Sn3Si3N8 (Cc)

Sn3Si3N8 was built from Ge3Si3N8 (Cc; itself made from Si3N4 by substitution) by replacing Ge by Sn.

r2SCAN: meta-GGA DFT (our DFT code), gave the structure
G0W0@PBEsol: many-body GW (VASP), at the r2SCAN geometry

Computing times, on virtual CPUs of a shared Intel Xeon server
Method | k-points | One run
r2SCAN (our DFT code) | 4×3×3 | 2.5 min on 2 CPUs
revPBE0 (our DFT code) | 3×2×2 | 2.8 min on 8 CPUs
HSE06 (our DFT code) | 3×2×2 | 3.2 min on 8 CPUs
G0W0@PBEsol (VASP) | 2×2×2 | not given
One run is the wall time to compute the 28-atom cell from scratch, at fixed geometry with those k-points, plus any analysis of its bands, orbitals and charges, which differs between methods. Semilocal runs correct the energies, forces and stresses of revPBE0 (our DFT code) and HSE06 (our DFT code) for a coarse k-mesh, and a single run's time leaves them out.

The G0W0@PBEsol gap is rough, as its basis and k-mesh aren't fully converged.

Monoclinic, Cc (No. 9), with a = 8.546 Å, b = 14.658 Å, c = 5.971 Å, β = 91.8°
N 4a (0.274, 0.6606, 0.063), 4a (0.403, 0.0169, 0.026), 4a (0.325, 0.2953, 0.012), 4a (0.480, 0.5088, 0.029), 4a (0.192, 1/2, 0.277), 4a (0.017, 0.6524, 0.352), 4a (0.127, 0.1790, 0.757), 4a (0.179, 0.1479, 0.271)
Si 4a (0.495, 0.0370, 0.298), 4a (0.286, 0.5419, 0.029), 4a (0.188, 0.7084, 0.300)
Sn 4a (0.339, 0.2453, 0.330), 4a (0.185, 0.0812, 0.984), 4a (0.011, 0.1264, 0.477)

At 0 K, r2SCAN finds no imaginary vibration at the zone centre.

Property | Method and value
Band gap (eV) | r2SCAN gives 1.89, G0W0@PBEsol gives 2.61
Formation energy (eV/atom) | r2SCAN gives −0.448
Volume per atom (Å³) | r2SCAN gives 13.35
Mean static permittivity | r2SCAN gives 12.0

In r2SCAN the gap is nearly direct; the valence edge is mainly N p; the conduction edge is mainly Sn s and N s. In VASP, PBEsol gives a formation energy of −0.462 eV/atom (while in our DFT code it gives −0.421 eV/atom). Local-orbital LDA in the program CP2K disagrees on the formation energy, giving −0.667 eV/atom. revPBE0 typically makes a semiconductor's gap 0.6 eV too wide. The hybrid revPBE0 in our DFT code disagrees on the band gap, giving 3.63 eV.